Relaxed structures: HfNbN2

In HfNbN2, every Hf atom was replaced by V or Zr. Each began in the structure of HfNbN2, and the atoms and the lattice relaxed within its symmetry.

HfNbN2 (P-6m2), relaxed in LDA (VASP):
{"group": "P-6m2", "cell": {"a": 3.003, "c": 5.464}, "sites": [["Hf", "1c", "1/3", "2/3", 0], ["N", "2g", 0, 0, 0.2563], ["Nb", "1f", "2/3", "1/3", 0.5]]}

HfNbN2 (P-6m2), relaxed in revPBE (SIESTA):
{"group": "P-6m2", "cell": {"a": 3.071, "c": 5.601}, "sites": [["Hf", "1c", "1/3", "2/3", 0], ["N", "2g", 0, 0, 0.2571], ["Nb", "1f", "2/3", "1/3", 0.5]]}

VNbN2 (P-6m2), relaxed in LDA (VASP):
{"group": "P-6m2", "cell": {"a": 2.848, "c": 5.272}, "sites": [["N", "2g", 0, 0, 0.2351], ["Nb", "1f", "2/3", "1/3", 0.5], ["V", "1c", "1/3", "2/3", 0]]}

VNbN2 (P-6m2), relaxed in revPBE (SIESTA):
{"group": "P-6m2", "cell": {"a": 2.91, "c": 5.404}, "sites": [["N", "2g", 0, 0, 0.2365], ["Nb", "1f", "2/3", "1/3", 0.5], ["V", "1c", "1/3", "2/3", 0]]}

ZrNbN2 (P-6m2), relaxed in revPBE (SIESTA):
{"group": "P-6m2", "cell": {"a": 3.088, "c": 5.609}, "sites": [["N", "2g", 0, 0, 0.2604], ["Nb", "1f", "2/3", "1/3", 0.5], ["Zr", "1c", "1/3", "2/3", 0]]}

VNbN2 (P-6m2), held on the lattice of HfNbN2, relaxed in PBEsol (our DFT code):
{"group": "P-6m2", "cell": {"a": 3.025, "c": 5.503}, "sites": [["N", "2g", 0, 0, 0.24], ["Nb", "1f", "2/3", "1/3", 0.5], ["V", "1c", "1/3", "2/3", 0]]}

VNbN2 (P-6m2), held on the lattice of HfNbN2, relaxed in LDA (VASP):
{"group": "P-6m2", "cell": {"a": 3.003, "c": 5.464}, "sites": [["N", "2g", 0, 0, 0.2395], ["Nb", "1f", "2/3", "1/3", 0.5], ["V", "1c", "1/3", "2/3", 0]]}

VNbN2 (P-6m2), held on the lattice of HfNbN2, relaxed in r2SCAN (our DFT code):
{"group": "P-6m2", "cell": {"a": 3.039, "c": 5.554}, "sites": [["N", "2g", 0, 0, 0.2398], ["Nb", "1f", "2/3", "1/3", 0.5], ["V", "1c", "1/3", "2/3", 0]]}

VNbN2 (P-6m2), held on the lattice of HfNbN2, relaxed in revPBE (SIESTA):
{"group": "P-6m2", "cell": {"a": 3.071, "c": 5.6}, "sites": [["N", "2g", 0, 0, 0.2413], ["Nb", "1f", "2/3", "1/3", 0.5], ["V", "1c", "1/3", "2/3", 0]]}
